Relaxed structures: Cu2Sn2P3Sb

In Cu2Sn2P3Sb, a fraction x of the P atoms was replaced by As. Every composition used one cell of 8 atoms with 3 of these sites, and the atoms and the lattice relaxed.

Cu2Sn2AsP2Sb (C2), relaxed in PBEsol (VASP):
{"group": "C2", "cell": {"a": 12.999, "b": 5.592, "c": 5.632, "beta": 114.7}, "sites": [["As", "2b", 0, 0.8296, 0.5], ["Cu", "4c", 0.1443, 0.001, 0.8732], ["P", "4c", 0.2491, 0.2742, 0.7856], ["Sb", "2a", 0, 0.2015, 0], ["Sn", "4c", 0.1331, 0.5303, 0.3907]]}

Cu2Sn2As2PSb (P1), relaxed in PBEsol (VASP):
8
Lattice="6.4591 -2.8225 0.1149 6.4885 2.8885 0.127 -2.4919 -0.0017 5.1451" pbc="T T T"
Sb 6.457 -1.637 0.152
Cu 10.839 -0.019 0.835
As 2.726 -1.259 1.139
Sn 7.193 0.192 2.189
As 5.221 1.882 2.709
Sn 3.242 0.214 3.278
P 7.724 -1.239 4.227
Cu -0.344 0.08 4.443
